Tetragonal V2CoAl2 from first principles

V2CoAl2 was built from V2NiAl2 (I4/mmm) by replacing Ni by Co.

Structure relaxed by r2SCAN in our DFT code. Also run on that structure: PBEsol+SOC (VASP). Relaxed separately: the hybrid HSE06 (our DFT code) and PBEsol (our DFT code).

Computing times, on virtual CPUs of a shared AMD EPYC server
Method | k-points | One run
r2SCAN (our DFT code) | 11×11×11 | 95 s on 1 CPU
PBEsol (our DFT code) | 11×11×11 | 45 s on 1 CPU
PBEsol+SOC (VASP) | 11×11×11 | not given
r2SCAN (our DFT code, second run) | 11×11×11 | 59 s on 1 CPU
HSE06 (our DFT code) | 9×9×9 | 51 s on 8 CPUs
PBEsol+DMFT (w2dynamics) | 14×14×14 | not given
One run is the wall time to compute the 5-atom cell from scratch, at fixed geometry with those k-points, plus any analysis of its bands, orbitals and charges, which differs between methods. DMFT's k-points and times are for primitive cells, which can have fewer atoms, and one run covers its bands and all the iterations of its loop.

r2SCAN tends to overstate a metal's moments. HSE06 tends to make a metal's bands too wide and its moments too large, so a GGA is often nearer to measurement. The density of states is a broadened average over interpolated bands, and can be 20% or more from the value at the Fermi level itself. Bulk V2CoAl2 was computed with parallel spins. At its relaxed geometry under PBEsol, one antiparallel start ends within 15 meV per magnetic atom, so the true order is left open. That test may not hold for r2SCAN, which finds much larger moments.

data_V2CoAl2
_symmetry_space_group_name_H-M 'I4/mmm'
_symmetry_Int_Tables_number 139
_cell_length_a 3.036
_cell_length_b 3.036
_cell_length_c 14.221
_cell_angle_alpha 90
_cell_angle_beta 90
_cell_angle_gamma 90
loop_
_atom_site_label
_atom_site_fract_x
_atom_site_fract_y
_atom_site_fract_z
Al1 0 0 0.4058
V1 0 0 0.2109
Co1 0 0 0

At 0 K, r2SCAN finds no imaginary vibration at the zone centre.

Property | Method and value
Formation energy (eV/atom) | r2SCAN gives −0.310, HSE06 gives −0.337, PBEsol gives −0.313
Spin moment per atom (μB) | r2SCAN gives 0.16, HSE06 gives 0.18, PBEsol gives 0.07, PBEsol+SOC gives 0.08
Volume per atom (Å³) | r2SCAN gives 13.11, HSE06 gives 13.13, PBEsol gives 12.90
Bulk modulus (GPa) | PBEsol gives 167
Density of states at E_F (states/eV per atom) | r2SCAN gives 0.75, HSE06 gives 0.47, PBEsol gives 0.76, PBEsol+SOC gives 0.79
Shear modulus (GPa) | PBEsol gives 98

It has no band gap in r2SCAN, and the states at the Fermi level are mainly V d and Co d. It has none in HSE06 either. Dynamical mean-field theory (PBEsol+DMFT in w2dynamics; U = 7.3 eV and J = 0.88 eV on Co d; U = 4.9 eV and J = 0.64 eV on V d) describes the paramagnet at 600 K. Such results depend on U and J. The paramagnet is a Fermi liquid. It has a mass enhancement of 1.5 and no large unscreened d moment.